Trigonal SnZnSi2O6 from first principles

SnZnSi2O6 was built from SnZnGe2O6 (R3; itself made from ZnGeO3 by substitution) by rearranging the Zn and Ge atoms into a pattern of space group R3, then replacing Ge by Si.

Structure relaxed by r2SCAN+rVV10 in the program VASP. Also run on that structure: the hybrid HSE06 (VASP). Relaxed separately: rev-vdW-DF2 (VASP).

Computing times, on virtual CPUs of a shared Intel Xeon server
Method | k-points | One run
r2SCAN+rVV10 (VASP) | 6×6×6 | 3.2 min on 4 CPUs
rev-vdW-DF2 (VASP) | 6×6×6 | 2.9 min on 1 CPU
MS2 (VASP) | 6×6×6 | 13 min on 1 CPU
TM (VASP) | 6×6×6 | 8.7 min on 1 CPU
HSE06 (VASP) | 3×3×3 | 1.7 min on 6 CPUs
N12-SX (VASP) | 3×3×3 | 2.2 min on 6 CPUs
HSE06+BSE (VASP) | 6×6×6 | 20 min on 16 CPUs
One run is the wall time to compute the 10-atom cell from scratch, at fixed geometry with those k-points, plus any analysis of its bands, orbitals and charges, which differs between methods. The time of a method with +BSE in its name includes its semilocal bands and screening, but not the run whose gap it borrows.

Optical values are for the mean permittivity over polarisations, from direct transitions, broadened by 0.1 eV or more, and lack excitons, local fields and phonons. They have a k-mesh of their own (8×8×8), which can leave them a few per cent off. For HSE06 they come from the transitions of r2SCAN+rVV10, all moved by the difference between the direct gaps, which can jump by a few tenths of an eV where that gap changes its k-point or its bands. The onset of absorption is not the band gap. In tests on known crystals, it was typically 23% too low in PBEsol and 8% too low in r2SCAN, but 9% too high with the hybrid HSE06. In tests on transparent crystals, the index at 589 nm was typically 11% too high in PBEsol and 6% too high in r2SCAN, and 3 or 4% off with the hybrid HSE06.

Property | Method and value
Band gap (eV) | r2SCAN+rVV10 gives 2.91, HSE06 gives 3.75, rev-vdW-DF2 gives 2.63
Formation energy (eV/atom) | r2SCAN+rVV10 gives −2.342, rev-vdW-DF2 gives −2.251
Volume per atom (Å³) | r2SCAN+rVV10 gives 12.58, rev-vdW-DF2 gives 12.78
Onset of strong absorption (10 per μm), in eV | r2SCAN+rVV10 gives 3.28, HSE06 gives 4.08, rev-vdW-DF2 gives 3.05
Reflectance at 589 nm (%) | r2SCAN+rVV10 gives 11.3, HSE06 gives 9.7, rev-vdW-DF2 gives 13.3

In r2SCAN+rVV10 the gap is indirect; the valence edge is mainly O p and Sn s. Excitons were added by the Bethe-Salpeter equation (HSE06+BSE, in VASP), on r2SCAN bands moved rigidly to the gap of HSE06. In tests, such excitons' binding energies lay 10 to 90% above those of published calculations. The ions are held still. In a polar crystal their screening weakens the real binding, at times severalfold if it is well under 1 eV. The equation's k-mesh and limited bands can put its refractive index 5% off, or 10% near the absorption edge. HSE06's gap is often 1 to 3 eV too narrow in a wide-gap crystal, and about 1 eV in a thin film, which puts the excitons too low by as much, and an index up to 15% too high. In HSE06+BSE, the lowest direct exciton's binding energy is 0.88 eV, the lowest bright exciton's energy is 3.30 eV, the onset of strong absorption is 3.14 eV and the mean refractive index at 589 nm is 2.07. The binding energy counts from the smallest direct gap, and that exciton is bright.

The crystal is trigonal (R3). Its primitive cell in fractional coordinates:
a, b, c = 4.747, 4.747, 7.005 Å; α, β, γ = 90°, 109.81°, 120°
O 0.3925 0.3281 0.0887
O 0.0243 0.6962 0.0887
O 0.7606 0.0644 0.0887
O 0.8064 0.2117 0.7852
O 0.1905 0.9787 0.7852
O 0.5735 0.5947 0.7852
Si 0.6238 0.3119 0.9356
Si 0.9571 0.9786 0.9357
Zn 0.1419 0.571 0.7129
Sn 0.519 0.7595 0.2785